Relaxed structures: YAgSe2

Films of YAgSe2 with (001) faces were cut to different thicknesses. Each has the bulk's composition, and bare surfaces. The in-plane lattice was held at the bulk's, and all atoms relaxed.

YAgSe2 (P212121), relaxed in HSE06:
{"group": "P2_12_12_1", "cell": {"a": 4.251, "b": 6.851, "c": 13.76}, "sites": [["Ag", "4a", 0.0041, 0.2047, 0.3757], ["Se", "4a", 0.2332, 0.5904, 0.7264], ["Se", "4a", 0.2364, 0.9878, 0.5265], ["Y", "4a", 0.2323, 0.7066, 0.3721]]}

The (001) surface of YAgSe2 (P212121), 6.8 Å film, relaxed in HSE06:
8
Lattice="4.2495 0 0 0 6.8515 0 0 0 19.1042" pbc="T T F"
Se 3.187 6.654 6.329
Ag 3.187 1.848 7.738
Y 1.062 5.812 7.912
Se 3.187 4.05 8.961
Se 1.062 0.624 10.143
Y 3.187 2.386 11.193
Ag 1.062 5.274 11.366
Se 1.062 3.228 12.775

The (001) surface of YAgSe2 (P212121), 6.8 Å film, relaxed in PBEsol:
8
Lattice="4.2219 0 0 0 6.6116 0 0 0 19.1042" pbc="T T F"
Se 3.166 6.553 6.295
Y 1.055 5.652 7.799
Ag 3.166 1.538 8.231
Se 3.166 3.977 9.062
Se 1.056 0.671 10.042
Ag 1.056 4.844 10.873
Y 3.166 2.347 11.305
Se 1.056 3.248 12.809

The (001) surface of YAgSe2 (P212121), 6.8 Å film, relaxed in r2SCAN:
8
Lattice="4.2448 0 0 0 6.8212 0 0 0 19.1042" pbc="T T F"
Se 3.184 6.655 6.312
Ag 3.184 1.792 7.847
Y 1.061 5.792 7.886
Se 3.184 4.044 8.988
Se 1.061 0.634 10.116
Y 3.184 2.381 11.219
Ag 1.061 5.202 11.257
Se 1.061 3.244 12.792

The (001) surface of YAgSe2 (P212121), 13.6 Å film, relaxed in HSE06:
16
Lattice="4.2495 0 0 0 6.8515 0 0 0 25.8954" pbc="T T F"
Se 3.314 6.496 6.269
Ag 3.434 1.612 7.841
Y 1.18 5.613 7.817
Se 3.298 3.917 9.007
Se 1.186 0.567 9.908
Y 3.313 2.036 11.186
Ag 0.087 5.373 11.201
Se 1.185 3.345 12.581
Se 3.31 0.08 13.314
Y 1.188 1.39 14.71
Ag 2.212 4.904 14.694
Se 3.311 2.859 15.987
Se 1.173 6.361 16.888
Ag 1.31 1.814 18.055
Y 3.305 4.665 18.078
Se 1.189 3.782 19.627

The (001) surface of YAgSe2 (P212121), 13.6 Å film, relaxed in PBEsol:
16
Lattice="4.2219 0 0 0 6.6116 0 0 0 25.8954" pbc="T T F"
Se 3.273 6.356 6.283
Y 1.153 5.471 7.825
Ag 3.403 1.453 8.101
Se 3.246 3.84 9.054
Se 1.213 0.621 9.926
Ag 0.067 5.193 11.109
Y 3.324 2.036 11.264
Se 1.207 3.33 12.648
Se 3.318 6.587 13.248
Y 1.213 1.27 14.632
Ag 2.178 4.724 14.786
Se 3.324 2.685 15.969
Se 1.135 6.078 16.841
Ag 1.292 1.853 17.794
Y 3.264 4.447 18.07
Se 1.163 3.562 19.613

The (001) surface of YAgSe2 (P212121), 13.6 Å film, relaxed in r2SCAN:
16
Lattice="4.2448 0 0 0 6.8212 0 0 0 25.8954" pbc="T T F"
Se 3.308 6.499 6.252
Y 1.178 5.602 7.802
Ag 3.425 1.589 7.887
Se 3.291 3.912 9.009
Se 1.197 0.572 9.905
Y 3.318 2.039 11.193
Ag 0.068 5.35 11.179
Se 1.193 3.357 12.592
Se 3.316 0.054 13.303
Y 1.195 1.371 14.702
Ag 2.19 4.881 14.716
Se 3.32 2.839 15.99
Se 1.169 6.32 16.887
Ag 1.303 1.822 18.009
Y 3.3 4.63 18.094
Se 1.186 3.732 19.643

The (001) surface of YAgSe2 (P212121), 20.4 Å film, relaxed in HSE06:
24
Lattice="4.2495 0 0 0 6.8515 0 0 0 32.6866" pbc="T T F"
Se 3.242 6.563 6.224
Ag 3.363 1.68 7.796
Y 1.109 5.679 7.772
Se 3.226 3.985 8.966
Se 1.118 0.637 9.859
Y 3.245 2.093 11.142
Ag 4.248 5.451 11.157
Se 1.115 3.416 12.534
Se 3.244 0.153 13.264
Ag 2.117 4.909 14.616
Y 1.134 1.471 14.663
Se 3.256 2.881 16.009
Se 0.993 6.306 16.678
Y 3.116 4.897 18.023
Ag 2.133 1.483 18.07
Se 1.005 3.578 19.422
Se 3.135 6.842 20.153
Ag 0.001 2.025 21.529
Y 1.004 5.519 21.545
Se 3.132 4.063 22.827
Se 1.023 0.56 23.721
Y 3.141 2.253 24.915
Ag 0.887 5.106 24.89
Se 1.007 3.138 26.463

The (001) surface of YAgSe2 (P212121), 20.4 Å film, relaxed in PBEsol:
24
Lattice="4.2219 0 0 0 6.6116 0 0 0 32.6866" pbc="T T F"
Se 3.233 6.391 6.281
Y 1.112 5.505 7.824
Ag 3.366 1.495 8.092
Se 3.205 3.877 9.054
Se 1.178 0.657 9.922
Ag 4.209 5.258 11.116
Y 3.294 2.063 11.258
Se 1.17 3.384 12.619
Se 3.298 0.044 13.271
Y 1.223 1.381 14.648
Ag 2.114 4.739 14.745
Se 3.327 2.761 16.007
Se 0.895 6.066 16.68
Ag 2.108 1.433 17.942
Y 2.999 4.687 18.039
Se 0.924 3.35 19.415
Se 3.052 0.078 20.068
Y 0.928 5.368 21.428
Ag 0.013 1.952 21.57
Se 3.044 3.963 22.765
Se 1.017 0.571 23.633
Ag 0.856 4.801 24.595
Y 3.11 2.199 24.862
Se 0.989 3.085 26.406

The (001) surface of YAgSe2 (P212121), 20.4 Å film, relaxed in r2SCAN:
24
Lattice="4.2448 0 0 0 6.8212 0 0 0 32.6866" pbc="T T F"
Se 3.249 6.559 6.204
Ag 3.367 1.652 7.835
Y 1.118 5.661 7.753
Se 3.231 3.973 8.962
Se 1.137 0.633 9.853
Y 3.257 2.09 11.144
Ag 4.232 5.424 11.135
Se 1.129 3.421 12.538
Se 3.253 0.126 13.253
Ag 2.112 4.888 14.634
Y 1.145 1.456 14.655
Se 3.267 2.864 16.007
Se 0.978 6.274 16.68
Y 3.1 4.866 18.032
Ag 2.132 1.477 18.053
Se 0.992 3.536 19.433
Se 3.116 0.011 20.149
Y 0.987 5.501 21.543
Ag 0.013 2.013 21.551
Se 3.108 4.044 22.833
Se 1.014 0.563 23.724
Y 3.126 2.25 24.933
Ag 0.878 5.062 24.851
Se 0.996 3.149 26.483
